Relaxed structures: AlAs

In AlAs, one As atom in 27 was replaced by Si or Ge. All runs used one cell of 54 atoms, in which the atoms and the lattice relaxed.

Si substituting for As in AlAs (F-43m), 1 in 27, spin-polarized, relaxed in r2SCAN (VASP):
{"group": "F-43m", "cell": {"a": 17.04}, "sites": [["Al", "4d", 0.25, 0.25, 0.75], ["Al", "16e", 0.0823, 0.0823, 0.0823], ["Al", "16e", 0.0833, 0.0833, 0.4167], ["Al", "24g", 0.0833, 0.25, 0.25], ["Al", "48h", 0.0834, 0.0834, 0.7502], ["As", "16e", 0.1667, 0.1667, 0.3333], ["As", "16e", 0.1667, 0.1667, 0.6667], ["As", "24f", 0, 0, 0.3333], ["As", "48h", 0.0001, 0.1668, 0.1668], ["Si", "4a", 0, 0, 0]]}

Si substituting for As in AlAs (F-43m), 1 in 27, spin-polarized, relaxed in PBE (GPAW):
{"group": "F-43m", "cell": {"a": 17.213}, "sites": [["Al", "4d", 0.25, 0.25, 0.75], ["Al", "16e", 0.082, 0.082, 0.082], ["Al", "16e", 0.0833, 0.0833, 0.4167], ["Al", "24g", 0.0832, 0.25, 0.25], ["Al", "48h", 0.0834, 0.0834, 0.7503], ["As", "16e", 0.1667, 0.1667, 0.6667], ["As", "16e", 0.1667, 0.1667, 0.3333], ["As", "24f", 0, 0, 0.3332], ["As", "48h", 0.0003, 0.1667, 0.1667], ["Si", "4a", 0, 0, 0]]}

Ge substituting for As in AlAs (F-43m), 1 in 27, spin-polarized, relaxed in r2SCAN (VASP):
{"group": "F-43m", "cell": {"a": 17.045}, "sites": [["Al", "4d", 0.25, 0.25, 0.75], ["Al", "16e", 0.0829, 0.0829, 0.0829], ["Al", "16e", 0.0833, 0.0833, 0.4167], ["Al", "24g", 0.0833, 0.25, 0.25], ["Al", "48h", 0.0833, 0.0833, 0.7501], ["As", "16e", 0.1667, 0.1667, 0.6667], ["As", "16e", 0.1667, 0.1667, 0.3333], ["As", "24f", 0, 0, 0.3333], ["As", "48h", 0.0001, 0.1669, 0.1669], ["Ge", "4a", 0, 0, 0]]}

Ge substituting for As in AlAs (F-43m), 1 in 27, spin-polarized, relaxed in PBE (GPAW):
{"group": "F-43m", "cell": {"a": 17.222}, "sites": [["Al", "4d", 0.25, 0.25, 0.75], ["Al", "16e", 0.083, 0.083, 0.083], ["Al", "16e", 0.0833, 0.0833, 0.4167], ["Al", "24g", 0.0833, 0.25, 0.25], ["Al", "48h", 0.0833, 0.0833, 0.7501], ["As", "16e", 0.1667, 0.1667, 0.6667], ["As", "16e", "1/6", "1/6", "1/3"], ["As", "24f", 0, 0, 0.3333], ["As", "48h", 0.0001, 0.1669, 0.1669], ["Ge", "4a", 0, 0, 0]]}
